Relaxed structures: YZrZn2

In YZrZn2, every Zn atom was replaced by Li, Cu or In. Each began in the structure of YZrZn2, and the atoms and the lattice relaxed within its symmetry.

YZrZn2 (Fm-3m), relaxed in rev-vdW-DF2 (VASP):
{"group": "Fm-3m", "cell": {"a": 6.854}, "sites": [["Y", "4a", 0, 0, 0], ["Zn", "8c", 0.25, 0.25, 0.25], ["Zr", "4b", 0, 0, 0.5]]}

YZrZn2 (Fm-3m), relaxed in r2SCAN+D3(BJ)-ATM (our DFT code):
{"group": "Fm-3m", "cell": {"a": 6.849}, "sites": [["Y", "4a", 0, 0, 0], ["Zn", "8c", 0.25, 0.25, 0.25], ["Zr", "4b", 0, 0, 0.5]]}

YZrZn2 (Fm-3m), relaxed in TM (VASP):
{"group": "Fm-3m", "cell": {"a": 6.823}, "sites": [["Y", "4a", 0, 0, 0], ["Zn", "8c", 0.25, 0.25, 0.25], ["Zr", "4b", 0, 0, 0.5]]}

YZrZn2 (Fm-3m), relaxed in HSE06 (our DFT code):
{"group": "Fm-3m", "cell": {"a": 6.906}, "sites": [["Y", "4a", 0, 0, 0], ["Zn", "8c", 0.25, 0.25, 0.25], ["Zr", "4b", 0, 0, 0.5]]}

YZrZn2 (Fm-3m), relaxed in HISS (our DFT code):
{"group": "Fm-3m", "cell": {"a": 6.899}, "sites": [["Y", "4a", 0, 0, 0], ["Zn", "8c", 0.25, 0.25, 0.25], ["Zr", "4b", 0, 0, 0.5]]}

YZrZn2 (Fm-3m), relaxed in WC (SIESTA):
{"group": "Fm-3m", "cell": {"a": 6.785}, "sites": [["Y", "4a", 0, 0, 0], ["Zn", "8c", 0.25, 0.25, 0.25], ["Zr", "4b", 0, 0, 0.5]]}

YZrLi2 (Fm-3m), relaxed in PBEsol (our DFT code):
{"group": "Fm-3m", "cell": {"a": 6.991}, "sites": [["Li", "8c", 0.25, 0.25, 0.25], ["Y", "4a", 0, 0, 0], ["Zr", "4b", 0, 0, 0.5]]}

YZrLi2 (Fm-3m), relaxed in rev-vdW-DF2 (VASP):
{"group": "Fm-3m", "cell": {"a": 7.021}, "sites": [["Li", "8c", 0.25, 0.25, 0.25], ["Y", "4a", 0, 0, 0], ["Zr", "4b", 0, 0, 0.5]]}

YZrLi2 (Fm-3m), relaxed in r2SCAN+D3(BJ)-ATM (our DFT code):
{"group": "Fm-3m", "cell": {"a": 7.053}, "sites": [["Li", "8c", 0.25, 0.25, 0.25], ["Y", "4a", 0, 0, 0], ["Zr", "4b", 0, 0, 0.5]]}

YZrLi2 (Fm-3m), relaxed in TM (VASP):
{"group": "Fm-3m", "cell": {"a": 7.015}, "sites": [["Li", "8c", 0.25, 0.25, 0.25], ["Y", "4a", 0, 0, 0], ["Zr", "4b", 0, 0, 0.5]]}

YZrLi2 (Fm-3m), relaxed in HSE06 (our DFT code):
{"group": "Fm-3m", "cell": {"a": 7.079}, "sites": [["Li", "8c", 0.25, 0.25, 0.25], ["Y", "4a", 0, 0, 0], ["Zr", "4b", 0, 0, 0.5]]}

YZrLi2 (Fm-3m), relaxed in HISS (our DFT code):
{"group": "Fm-3m", "cell": {"a": 7.102}, "sites": [["Li", "8c", 0.25, 0.25, 0.25], ["Y", "4a", 0, 0, 0], ["Zr", "4b", 0, 0, 0.5]]}

YZrLi2 (Fm-3m), relaxed in WC (SIESTA):
{"group": "Fm-3m", "cell": {"a": 6.997}, "sites": [["Li", "8c", 0.25, 0.25, 0.25], ["Y", "4a", 0, 0, 0], ["Zr", "4b", 0, 0, 0.5]]}

YZrCu2 (Fm-3m), spin-polarized, unstable to distortion according to a learned potential, relaxed in PBEsol (our DFT code):
{"group": "Fm-3m", "cell": {"a": 6.646}, "sites": [["Cu", "8c", 0.25, 0.25, 0.25], ["Y", "4a", 0, 0, 0], ["Zr", "4b", 0, 0, 0.5]]}

YZrCu2 (Fm-3m), spin-polarized, unstable to distortion according to a learned potential, relaxed in rev-vdW-DF2 (VASP):
{"group": "Fm-3m", "cell": {"a": 6.697}, "sites": [["Cu", "8c", 0.25, 0.25, 0.25], ["Y", "4a", 0, 0, 0], ["Zr", "4b", 0, 0, 0.5]]}

YZrCu2 (Fm-3m), spin-polarized, unstable to distortion according to a learned potential, relaxed in r2SCAN+D3(BJ)-ATM (our DFT code):
{"group": "Fm-3m", "cell": {"a": 6.686}, "sites": [["Cu", "8c", 0.25, 0.25, 0.25], ["Y", "4a", 0, 0, 0], ["Zr", "4b", 0, 0, 0.5]]}

YZrCu2 (Fm-3m), spin-polarized, unstable to distortion according to a learned potential, relaxed in TM (VASP):
{"group": "Fm-3m", "cell": {"a": 6.678}, "sites": [["Cu", "8c", 0.25, 0.25, 0.25], ["Y", "4a", 0, 0, 0], ["Zr", "4b", 0, 0, 0.5]]}

YZrCu2 (Fm-3m), spin-polarized, unstable to distortion according to a learned potential, relaxed in HSE06 (our DFT code) (doubtful):
{"group": "Fm-3m", "cell": {"a": 6.763}, "sites": [["Cu", "8c", 0.25, 0.25, 0.25], ["Y", "4a", 0, 0, 0], ["Zr", "4b", 0, 0, 0.5]]}

YZrCu2 (Fm-3m), spin-polarized, unstable to distortion according to a learned potential, relaxed in HISS (our DFT code) (doubtful):
{"group": "Fm-3m", "cell": {"a": 6.775}, "sites": [["Cu", "8c", 0.25, 0.25, 0.25], ["Y", "4a", 0, 0, 0], ["Zr", "4b", 0, 0, 0.5]]}

YZrCu2 (Fm-3m), spin-polarized, unstable to distortion according to a learned potential, relaxed in WC (SIESTA):
{"group": "Fm-3m", "cell": {"a": 6.619}, "sites": [["Cu", "8c", 0.25, 0.25, 0.25], ["Y", "4a", 0, 0, 0], ["Zr", "4b", 0, 0, 0.5]]}

YZrIn2 (Fm-3m), unstable to distortion according to a learned potential, relaxed in PBEsol (our DFT code):
{"group": "Fm-3m", "cell": {"a": 7.207}, "sites": [["In", "8c", 0.25, 0.25, 0.25], ["Y", "4a", 0, 0, 0], ["Zr", "4b", 0, 0, 0.5]]}

YZrIn2 (Fm-3m), unstable to distortion according to a learned potential, relaxed in rev-vdW-DF2 (VASP):
{"group": "Fm-3m", "cell": {"a": 7.26}, "sites": [["In", "8c", 0.25, 0.25, 0.25], ["Y", "4a", 0, 0, 0], ["Zr", "4b", 0, 0, 0.5]]}

YZrIn2 (Fm-3m), unstable to distortion according to a learned potential, relaxed in r2SCAN+D3(BJ)-ATM (our DFT code):
{"group": "Fm-3m", "cell": {"a": 7.258}, "sites": [["In", "8c", 0.25, 0.25, 0.25], ["Y", "4a", 0, 0, 0], ["Zr", "4b", 0, 0, 0.5]]}

YZrIn2 (Fm-3m), unstable to distortion according to a learned potential, relaxed in TM (VASP):
{"group": "Fm-3m", "cell": {"a": 7.226}, "sites": [["In", "8c", 0.25, 0.25, 0.25], ["Y", "4a", 0, 0, 0], ["Zr", "4b", 0, 0, 0.5]]}

YZrIn2 (Fm-3m), unstable to distortion according to a learned potential, relaxed in HSE06 (our DFT code):
{"group": "Fm-3m", "cell": {"a": 7.272}, "sites": [["In", "8c", 0.25, 0.25, 0.25], ["Y", "4a", 0, 0, 0], ["Zr", "4b", 0, 0, 0.5]]}

YZrIn2 (Fm-3m), unstable to distortion according to a learned potential, relaxed in HISS (our DFT code):
{"group": "Fm-3m", "cell": {"a": 7.263}, "sites": [["In", "8c", 0.25, 0.25, 0.25], ["Y", "4a", 0, 0, 0], ["Zr", "4b", 0, 0, 0.5]]}

YZrIn2 (Fm-3m), unstable to distortion according to a learned potential, relaxed in WC (SIESTA):
{"group": "Fm-3m", "cell": {"a": 7.232}, "sites": [["In", "8c", 0.25, 0.25, 0.25], ["Y", "4a", 0, 0, 0], ["Zr", "4b", 0, 0, 0.5]]}

YZrLi2 (Fm-3m), held on the lattice of YZrZn2, relaxed in r2SCAN (our DFT code):
{"group": "Fm-3m", "cell": {"a": 6.88}, "sites": [["Li", "8c", 0.25, 0.25, 0.25], ["Y", "4a", 0, 0, 0], ["Zr", "4b", 0, 0, 0.5]]}

YZrLi2 (Fm-3m), held on the lattice of YZrZn2, relaxed in PBEsol (our DFT code):
{"group": "Fm-3m", "cell": {"a": 6.801}, "sites": [["Li", "8c", 0.25, 0.25, 0.25], ["Y", "4a", 0, 0, 0], ["Zr", "4b", 0, 0, 0.5]]}

YZrLi2 (Fm-3m), held on the lattice of YZrZn2, relaxed in rev-vdW-DF2 (VASP):
{"group": "Fm-3m", "cell": {"a": 6.854}, "sites": [["Li", "8c", 0.25, 0.25, 0.25], ["Y", "4a", 0, 0, 0], ["Zr", "4b", 0, 0, 0.5]]}

YZrLi2 (Fm-3m), held on the lattice of YZrZn2, relaxed in r2SCAN+D3(BJ)-ATM (our DFT code):
{"group": "Fm-3m", "cell": {"a": 6.849}, "sites": [["Li", "8c", 0.25, 0.25, 0.25], ["Y", "4a", 0, 0, 0], ["Zr", "4b", 0, 0, 0.5]]}

YZrLi2 (Fm-3m), held on the lattice of YZrZn2, relaxed in TM (VASP):
{"group": "Fm-3m", "cell": {"a": 6.823}, "sites": [["Li", "8c", 0.25, 0.25, 0.25], ["Y", "4a", 0, 0, 0], ["Zr", "4b", 0, 0, 0.5]]}

YZrLi2 (Fm-3m), held on the lattice of YZrZn2, relaxed in HSE06 (our DFT code):
{"group": "Fm-3m", "cell": {"a": 6.906}, "sites": [["Li", "8c", 0.25, 0.25, 0.25], ["Y", "4a", 0, 0, 0], ["Zr", "4b", 0, 0, 0.5]]}

YZrLi2 (Fm-3m), held on the lattice of YZrZn2, relaxed in HISS (our DFT code):
{"group": "Fm-3m", "cell": {"a": 6.899}, "sites": [["Li", "8c", 0.25, 0.25, 0.25], ["Y", "4a", 0, 0, 0], ["Zr", "4b", 0, 0, 0.5]]}

YZrLi2 (Fm-3m), held on the lattice of YZrZn2, relaxed in WC (SIESTA):
{"group": "Fm-3m", "cell": {"a": 6.786}, "sites": [["Li", "8c", 0.25, 0.25, 0.25], ["Y", "4a", 0, 0, 0], ["Zr", "4b", 0, 0, 0.5]]}
